Relaxed structures: Ti3MoCo2

Films of Ti3MoCo2 with (101) faces were cut to different thicknesses. Each has the bulk's composition, and bare surfaces. Indices refer to the conventional cell of the ordered crystal (P4/mmm). On the cubic axes of the simpler crystal in which Co and Mo aren't told apart, (101) is of the type {310}. The in-plane lattice was held at the bulk's, and all atoms relaxed.

Ti3MoCo2 (P4/mmm), relaxed in r2SCAN+rVV10:
{"group": "P4/mmm", "cell": {"a": 3.032, "c": 8.96}, "sites": [["Co", "2h", 0.5, 0.5, 0.1544], ["Mo", "1d", 0.5, 0.5, 0.5], ["Ti", "1a", 0, 0, 0], ["Ti", "2g", 0, 0, 0.3254]]}

The (101) surface of Ti3MoCo2 (P4/mmm), 5.7 Å film, relaxed in r2SCAN:
12
Lattice="9.4864 0 0 0 3.0404 0 0 0 17.8357" pbc="T T F"
Ti 5.59 0 6.66
Co 0.7 1.52 6.894
Mo 3.768 1.52 7.363
Ti 8.481 0 7.516
Ti 1.82 0 8.353
Co 6.621 1.52 8.43
Co 9.411 1.52 9.405
Ti 4.725 0 9.483
Ti 7.551 0 10.32
Mo 2.778 1.52 10.472
Co 5.846 1.52 10.942
Ti 0.956 0 11.176

The (101) surface of Ti3MoCo2 (P4/mmm), 5.7 Å film, relaxed in PBEsol:
12
Lattice="9.3972 0 0 0 3.0219 0 0 0 17.8357" pbc="T T F"
Ti 5.527 0 6.662
Co 0.699 1.511 6.909
Mo 3.714 1.511 7.371
Ti 8.388 0 7.528
Ti 1.8 0 8.373
Co 6.552 1.511 8.423
Co 9.329 1.511 9.413
Ti 4.684 0 9.463
Ti 7.493 0 10.308
Mo 2.769 1.511 10.465
Co 5.785 1.511 10.926
Ti 0.957 0 11.174

The (101) surface of Ti3MoCo2 (P4/mmm), 5.7 Å film, relaxed in r2SCAN+rVV10:
12
Lattice="9.4586 0 0 0 3.0322 0 0 0 17.8357" pbc="T T F"
Ti 5.577 0 6.658
Co 0.704 1.516 6.892
Mo 3.754 1.516 7.363
Ti 8.454 0 7.514
Ti 1.814 0 8.358
Co 6.603 1.516 8.434
Co 9.382 1.516 9.402
Ti 4.713 0 9.478
Ti 7.531 0 10.322
Mo 2.772 1.516 10.472
Co 5.823 1.516 10.943
Ti 0.949 0 11.178

The (101) surface of Ti3MoCo2 (P4/mmm), 8.6 Å film, relaxed in r2SCAN:
18
Lattice="9.4864 0 0 0 3.0404 0 0 0 20.6971" pbc="T T F"
Ti 5.56 0 6.685
Co 0.621 1.52 6.916
Mo 3.716 1.52 7.312
Ti 8.436 0 7.53
Ti 1.796 0 8.362
Co 6.556 1.52 8.528
Co 9.305 1.52 9.387
Ti 4.712 0 9.471
Ti 7.526 0 10.349
Mo 2.783 1.52 10.349
Ti 0.853 0 11.226
Co 5.746 1.52 11.31
Co 8.496 1.52 12.169
Ti 3.769 0 12.335
Ti 6.615 0 13.167
Mo 1.849 1.52 13.385
Co 4.944 1.52 13.781
Ti 0.005 0 14.012

The (101) surface of Ti3MoCo2 (P4/mmm), 8.6 Å film, relaxed in PBEsol:
18
Lattice="9.3972 0 0 0 3.0219 0 0 0 20.6971" pbc="T T F"
Ti 5.497 0 6.701
Co 0.623 1.511 6.925
Mo 3.666 1.511 7.341
Ti 8.347 0 7.545
Ti 1.77 0 8.382
Co 6.488 1.511 8.53
Co 9.219 1.511 9.388
Ti 4.674 0 9.472
Ti 7.455 0 10.349
Mo 2.756 1.511 10.349
Ti 0.839 0 11.225
Co 5.691 1.511 11.31
Co 8.422 1.511 12.167
Ti 3.743 0 12.315
Ti 6.563 0 13.152
Mo 1.846 1.511 13.357
Co 4.89 1.511 13.772
Ti 0.016 0 13.996

The (101) surface of Ti3MoCo2 (P4/mmm), 8.6 Å film, relaxed in r2SCAN+rVV10:
18
Lattice="9.4586 0 0 0 3.0322 0 0 0 20.6971" pbc="T T F"
Ti 5.546 0 6.685
Co 0.624 1.516 6.917
Mo 3.702 1.516 7.317
Ti 8.409 0 7.53
Ti 1.788 0 8.37
Co 6.537 1.516 8.532
Co 9.279 1.516 9.388
Ti 4.7 0 9.471
Ti 7.504 0 10.349
Mo 2.774 1.516 10.349
Ti 0.848 0 11.226
Co 5.729 1.516 11.309
Co 8.471 1.516 12.165
Ti 3.761 0 12.328
Ti 6.598 0 13.167
Mo 1.847 1.516 13.38
Co 4.925 1.516 13.78
Ti 0.002 0 14.012

The (101) surface of Ti3MoCo2 (P4/mmm), 11.4 Å film, relaxed in r2SCAN:
24
Lattice="9.4864 0 0 0 3.0404 0 0 0 23.5585" pbc="T T F"
Ti 5.54 0 6.662
Co 0.597 1.52 6.912
Mo 3.695 1.52 7.283
Ti 8.411 0 7.542
Ti 1.77 0 8.352
Co 6.537 1.52 8.511
Co 9.265 1.52 9.398
Ti 4.709 0 9.455
Mo 2.791 1.52 10.306
Ti 7.499 0 10.367
Ti 0.841 0 11.247
Co 5.691 1.52 11.366
Co 8.38 1.52 12.192
Ti 3.743 0 12.312
Ti 6.572 0 13.191
Mo 1.794 1.52 13.253
Ti 9.362 0 14.103
Co 4.807 1.52 14.16
Co 7.534 1.52 15.047
Ti 2.815 0 15.206
Ti 5.66 0 16.016
Mo 0.889 1.52 16.275
Co 3.988 1.52 16.646
Ti 8.532 0 16.896

The (101) surface of Ti3MoCo2 (P4/mmm), 11.4 Å film, relaxed in PBEsol:
24
Lattice="9.3972 0 0 0 3.0219 0 0 0 23.5585" pbc="T T F"
Ti 5.491 0 6.682
Co 0.628 1.511 6.921
Mo 3.659 1.511 7.323
Ti 8.347 0 7.558
Ti 1.761 0 8.388
Co 6.488 1.511 8.503
Co 9.189 1.511 9.4
Ti 4.686 0 9.464
Mo 2.776 1.511 10.319
Ti 7.436 0 10.374
Ti 0.829 0 11.255
Co 5.638 1.511 11.369
Co 8.301 1.511 12.189
Ti 3.713 0 12.304
Ti 6.503 0 13.184
Mo 1.765 1.511 13.24
Ti 9.253 0 14.094
Co 4.75 1.511 14.159
Co 7.451 1.511 15.055
Ti 2.78 0 15.17
Ti 5.592 0 16
Mo 0.882 1.511 16.235
Co 3.913 1.511 16.638
Ti 8.448 0 16.876

The (101) surface of Ti3MoCo2 (P4/mmm), 11.4 Å film, relaxed in r2SCAN+rVV10:
24
Lattice="9.4586 0 0 0 3.0322 0 0 0 23.5585" pbc="T T F"
Ti 5.527 0 6.667
Co 0.601 1.516 6.917
Mo 3.682 1.516 7.293
Ti 8.384 0 7.546
Ti 1.763 0 8.363
Co 6.519 1.516 8.52
Co 9.239 1.516 9.403
Ti 4.698 0 9.459
Mo 2.783 1.516 10.31
Ti 7.478 0 10.37
Ti 0.836 0 11.249
Co 5.674 1.516 11.367
Co 8.356 1.516 12.191
Ti 3.735 0 12.309
Ti 6.552 0 13.189
Mo 1.788 1.516 13.248
Ti 9.332 0 14.099
Co 4.791 1.516 14.155
Co 7.51 1.516 15.038
Ti 2.808 0 15.195
Ti 5.645 0 16.012
Mo 0.889 1.516 16.266
Co 3.971 1.516 16.641
Ti 8.503 0 16.892
